Relaxed structures: Ag3CuSn2

Films of Ag3CuSn2 with (010) faces were cut to different thicknesses. Each has the bulk's composition, and bare surfaces. Indices refer to the conventional cell of the ordered crystal (Immm). On the tetragonal axes of the simpler crystal in which Cu and Ag aren't told apart, (010) is of the type {100}. The in-plane lattice was held at the bulk's, and all atoms relaxed.

The (010) surface of Ag3CuSn2 (Immm), 4.2 Å film, relaxed in PBEsol (VASP):
12
Lattice="13.2027 0 0 0 4.0943 0 0 0 15.0902" pbc="T T F"
Ag 0 0 6.305
Ag 5.051 2.047 6.458
Ag 8.152 2.047 6.458
Sn 2.271 2.047 6.755
Sn 10.932 2.047 6.755
Cu 6.601 0 7.047
Cu 0 2.047 8.043
Sn 4.33 0 8.335
Sn 8.872 0 8.335
Ag 1.551 0 8.632
Ag 11.652 0 8.632
Ag 6.601 2.047 8.785

The (010) surface of Ag3CuSn2 (Immm), 6.3 Å film, relaxed in PBEsol (VASP):
18
Lattice="13.2027 0 0 0 4.0943 0 0 0 17.1804" pbc="T T F"
Ag 0 0 6.382
Ag 4.813 2.047 6.537
Ag 8.389 2.047 6.537
Sn 2.013 2.047 6.592
Sn 11.19 2.047 6.592
Cu 6.601 0 6.906
Ag 1.698 0 8.59
Sn 4.421 0 8.59
Sn 8.782 0 8.59
Ag 11.505 0 8.59
Cu 0 2.047 8.59
Ag 6.601 2.047 8.59
Cu 6.601 0 10.274
Sn 2.013 2.047 10.589
Ag 4.813 2.047 10.644
Ag 8.389 2.047 10.644
Sn 11.19 2.047 10.589
Ag 0 0 10.798

The (010) surface of Ag3CuSn2 (Immm), 8.4 Å film, relaxed in PBEsol (VASP):
24
Lattice="13.2027 0 0 0 4.0943 0 0 0 19.2706" pbc="T T F"
Ag 0 0 6.277
Sn 1.956 2.047 6.409
Sn 11.247 2.047 6.409
Ag 4.748 2.047 6.651
Ag 8.455 2.047 6.651
Cu 6.601 0 7.03
Ag 1.754 0 8.434
Ag 11.449 0 8.434
Cu 0 2.047 8.565
Ag 6.601 2.047 8.67
Sn 4.492 0 8.823
Sn 8.71 0 8.823
Sn 2.109 2.047 10.448
Sn 11.094 2.047 10.448
Ag 0 0 10.601
Cu 6.601 0 10.706
Ag 4.847 2.047 10.837
Ag 8.355 2.047 10.837
Cu 0 2.047 12.241
Ag 1.853 0 12.62
Ag 11.349 0 12.62
Sn 4.646 0 12.861
Sn 8.557 0 12.861
Ag 6.601 2.047 12.993
